Relaxed structures: CaWO4

A uniaxial stress strained CaWO4 along [001]. Positive strain is tensile. Indices refer to the conventional cell of the ordered crystal (I41/a). The atoms and the rest of the lattice relaxed, so that the only stress is the imposed one.

CaWO4 (I41/a), -3% uniaxial strain along [001], relaxed in r2SCAN (VASP):
{"group": "I4_1/a", "origin": 2, "cell": {"a": 5.294, "c": 11.02}, "sites": [["Ca", "4a", 0, 0.25, 0.125], ["O", "16f", 0.1565, 0.0112, 0.7136], ["W", "4b", 0, 0.25, 0.625]]}

CaWO4 (I41/a), -3% uniaxial strain along [001], relaxed in PBEsol (Quantum ESPRESSO):
{"group": "I4_1/a", "origin": 2, "cell": {"a": 5.259, "c": 10.898}, "sites": [["Ca", "4a", 0, 0.25, 0.125], ["O", "16f", 0.1593, 0.0109, 0.7148], ["W", "4b", 0, 0.25, 0.625]]}

CaWO4 (I41/a), -1.5% uniaxial strain along [001], relaxed in r2SCAN (VASP):
{"group": "I4_1/a", "origin": 2, "cell": {"a": 5.276, "c": 11.19}, "sites": [["Ca", "4a", 0, 0.25, 0.125], ["O", "16f", 0.1555, 0.0098, 0.7125], ["W", "4b", 0, 0.25, 0.625]]}

CaWO4 (I41/a), -1.5% uniaxial strain along [001], relaxed in PBEsol (Quantum ESPRESSO):
{"group": "I4_1/a", "origin": 2, "cell": {"a": 5.241, "c": 11.066}, "sites": [["Ca", "4b", 0, 0.25, 0.625], ["O", "16f", 0.1583, 0.0095, 0.2136], ["W", "4a", 0, 0.25, 0.125]]}

CaWO4 (I41/a), +1.5% uniaxial strain along [001], relaxed in r2SCAN (VASP):
{"group": "I4_1/a", "origin": 2, "cell": {"a": 5.241, "c": 11.531}, "sites": [["Ca", "4a", 0, 0.25, 0.125], ["O", "16f", 0.154, 0.0073, 0.7102], ["W", "4b", 0, 0.25, 0.625]]}

CaWO4 (I41/a), +1.5% uniaxial strain along [001], relaxed in PBEsol (Quantum ESPRESSO):
{"group": "I4_1/a", "origin": 2, "cell": {"a": 5.207, "c": 11.403}, "sites": [["Ca", "4b", 0, 0.25, 0.625], ["O", "16f", 0.1566, 0.4932, 0.2113], ["W", "4a", 0, 0.25, 0.125]]}

CaWO4 (I41/a), +3% uniaxial strain along [001], relaxed in r2SCAN (VASP):
{"group": "I4_1/a", "origin": 2, "cell": {"a": 5.226, "c": 11.701}, "sites": [["Ca", "4a", 0, 0.25, 0.125], ["O", "16f", 0.1535, 0.0062, 0.7091], ["W", "4b", 0, 0.25, 0.625]]}

CaWO4 (I41/a), +3% uniaxial strain along [001], relaxed in PBEsol (Quantum ESPRESSO):
{"group": "I4_1/a", "origin": 2, "cell": {"a": 5.191, "c": 11.572}, "sites": [["Ca", "4b", 0, 0.25, 0.625], ["O", "16f", 0.156, 0.0056, 0.2102], ["W", "4a", 0, 0.25, 0.125]]}

CaWO4 (I41/a), +3% uniaxial strain along [001], other dimensions held, relaxed in r2SCAN (VASP):
{"group": "I4_1/a", "origin": 2, "cell": {"a": 5.258, "c": 11.701}, "sites": [["Ca", "4a", 0, 0.25, 0.125], ["O", "16f", 0.1519, 0.0069, 0.7091], ["W", "4b", 0, 0.25, 0.625]]}

CaWO4 (I41/a), +3% uniaxial strain along [001], other dimensions held, relaxed in PBEsol (Quantum ESPRESSO):
{"group": "I4_1/a", "origin": 2, "cell": {"a": 5.224, "c": 11.572}, "sites": [["Ca", "4a", 0, 0.25, 0.125], ["O", "16f", 0.1546, 0.0064, 0.7101], ["W", "4b", 0, 0.25, 0.625]]}
